Relaxed structures: PtGaAl4

One point defect at a time was put into PtGaAl4: Al-on-Ga antisite; Pt interstitial. The perfect cell has 24 atoms. Its lattice was held, and the atoms relaxed.

PtGaAl4 (Fddd), relaxed in r2SCAN:
{"group": "Fddd", "origin": 2, "cell": {"a": 8.414, "b": 8.414, "c": 11.917}, "sites": [["Al", "32h", 0.1188, 0.369, 0.2497], ["Ga", "8b", 0.125, 0.125, 0.625], ["Pt", "8a", 0.125, 0.125, 0.125]]}

PtGaAl4 (Fddd), relaxed in PBEsol:
{"group": "Fddd", "origin": 2, "cell": {"a": 8.403, "b": 8.403, "c": 11.911}, "sites": [["Al", "32h", 0.1192, 0.3694, 0.2497], ["Ga", "8b", 0.125, 0.125, 0.625], ["Pt", "8a", 0.125, 0.125, 0.125]]}

PtGaAl4 (Fddd), relaxed in r2SCAN+SOC:
{"group": "Fddd", "origin": 2, "cell": {"a": 8.411, "b": 8.411, "c": 11.903}, "sites": [["Al", "32h", 0.1186, 0.3688, 0.2498], ["Ga", "8b", 0.125, 0.125, 0.625], ["Pt", "8a", 0.125, 0.125, 0.125]]}

A neutral Al-on-Ga antisite in PtGaAl4 (Fddd), 24-atom cell, relaxed in r2SCAN:
{"group": "C222", "cell": {"a": 8.414, "b": 11.917, "c": 8.414}, "sites": [["Al", "2d", 0, 0, 0.5], ["Al", "8l", 0.0056, 0.1258, 0.7577], ["Al", "8l", 0.0061, 0.3754, 0.7444], ["Al", "8l", 0.2421, 0.3735, 0.5055], ["Al", "8l", 0.2442, 0.1251, 0.9942], ["Ga", "2b", 0, 0.5, 0], ["Ga", "4k", 0.25, 0.25, 0.2491], ["Pt", "2a", 0, 0, 0], ["Pt", "2c", 0, 0.5, 0.5], ["Pt", "4k", 0.25, 0.25, 0.7511]]}

A neutral Al-on-Ga antisite in PtGaAl4 (Fddd), 24-atom cell, relaxed in PBEsol:
{"group": "C222", "cell": {"a": 8.403, "b": 11.911, "c": 8.403}, "sites": [["Al", "2d", 0, 0, 0.5], ["Al", "8l", 0.0052, 0.1259, 0.7575], ["Al", "8l", 0.0056, 0.3754, 0.7447], ["Al", "8l", 0.2424, 0.3734, 0.5052], ["Al", "8l", 0.2446, 0.125, 0.9946], ["Ga", "2b", 0, 0.5, 0], ["Ga", "4k", 0.25, 0.25, 0.249], ["Pt", "2a", 0, 0, 0], ["Pt", "2c", 0, 0.5, 0.5], ["Pt", "4k", 0.25, 0.25, 0.7511]]}

A neutral Al-on-Ga antisite in PtGaAl4 (Fddd), 24-atom cell, relaxed in r2SCAN+SOC:
{"group": "C222", "cell": {"a": 8.411, "b": 11.903, "c": 8.411}, "sites": [["Al", "2d", 0, 0, 0.5], ["Al", "8l", 0.0059, 0.1259, 0.758], ["Al", "8l", 0.0062, 0.3754, 0.7442], ["Al", "8l", 0.2419, 0.3736, 0.5058], ["Al", "8l", 0.244, 0.125, 0.9941], ["Ga", "2b", 0, 0.5, 0], ["Ga", "4k", 0.25, 0.25, 0.2492], ["Pt", "2a", 0, 0, 0], ["Pt", "2c", 0, 0.5, 0.5], ["Pt", "4k", 0.25, 0.25, 0.7512]]}

A neutral Pt interstitial in PtGaAl4 (Fddd), 24-atom cell, relaxed in r2SCAN:
25
Lattice="-2.9748 2.9748 -5.9587 2.9748 -2.9748 -5.9587 -5.9495 -5.9495 0" pbc="T T T"
Pt -0.052 -1.459 -10.45
Ga -3.029 -4.5 -10.428
Al -4.522 -6.007 -8.964
Al -4.566 -2.905 -8.995
Al -1.551 -2.883 -8.965
Al -1.5 0.022 -8.927
Ga -6.001 -4.441 -7.465
Ga -0.08 -4.373 -7.5
Pt -3.111 -1.42 -7.549
Al 1.664 -2.853 -6.069
Al -1.78 -2.842 -6.104
Al -1.604 -5.973 -5.98
Al -4.411 -5.916 -6.032
Al -7.52 -2.957 -5.992
Al -4.506 -2.945 -6.012
Al -4.467 -0.004 -5.98
Al -1.663 0.05 -6.033
Pt -0.067 -4.05 -4.81
Pt -3.041 -4.415 -4.536
Ga -0.07 -1.361 -4.545
Al -4.486 -5.859 -3.039
Al -4.482 -3.008 -3.011
Al -1.636 -2.923 -2.973
Al -1.547 0.097 -3
Pt -5.944 -4.418 -1.567

A neutral Pt interstitial in PtGaAl4 (Fddd), 24-atom cell, relaxed in PBEsol:
25
Lattice="-2.9708 2.9708 -5.9556 2.9708 -2.9708 -5.9556 -5.9416 -5.9416 0" pbc="T T T"
Ga -3.026 -4.495 -10.424
Pt -0.062 -1.459 -10.446
Al -4.517 -5.999 -8.962
Al -4.561 -2.909 -8.99
Al -1.55 -2.887 -8.959
Al -1.494 0.034 -8.923
Pt -3.109 -1.413 -7.557
Ga -5.989 -4.435 -7.456
Ga -0.085 -4.362 -7.479
Al -1.766 -2.828 -6.099
Al 1.648 -2.849 -6.067
Al -1.597 -5.968 -5.982
Al -4.403 -5.908 -6.028
Al -7.512 -2.956 -5.99
Al -4.496 -2.937 -6.011
Al -4.467 -0.006 -5.981
Al -1.661 0.051 -6.031
Pt -0.069 -4.065 -4.775
Pt -3.027 -4.406 -4.536
Ga -0.07 -1.366 -4.549
Al -4.477 -5.856 -3.044
Al -4.472 -2.998 -3.011
Al -1.64 -2.9 -2.973
Al -1.547 0.091 -3.002
Pt -5.933 -4.415 -1.57

A neutral Pt interstitial in PtGaAl4 (Fddd), 24-atom cell, relaxed in r2SCAN+SOC:
25
Lattice="-2.9736 2.9736 -5.9516 2.9736 -2.9736 -5.9516 -5.9472 -5.9472 0" pbc="T T T"
Ga -3.028 -4.499 -10.415
Pt -0.053 -1.458 -10.437
Al -4.519 -6.008 -8.954
Al -4.564 -2.902 -8.984
Al -1.552 -2.88 -8.956
Al -1.5 0.018 -8.916
Ga -5.999 -4.439 -7.458
Ga -0.081 -4.371 -7.492
Pt -3.11 -1.419 -7.539
Al 1.667 -2.853 -6.062
Al -1.783 -2.84 -6.095
Al -1.604 -5.971 -5.972
Al -4.407 -5.913 -6.024
Al -7.517 -2.956 -5.985
Al -4.504 -2.944 -6.004
Al -4.465 -0.004 -5.971
Al -1.664 0.05 -6.026
Pt -0.068 -4.045 -4.81
Pt -3.038 -4.413 -4.53
Ga -0.071 -1.361 -4.541
Al -4.485 -5.855 -3.037
Al -4.48 -3.009 -3.007
Al -1.635 -2.924 -2.969
Al -1.546 0.098 -2.997
Pt -5.941 -4.416 -1.563
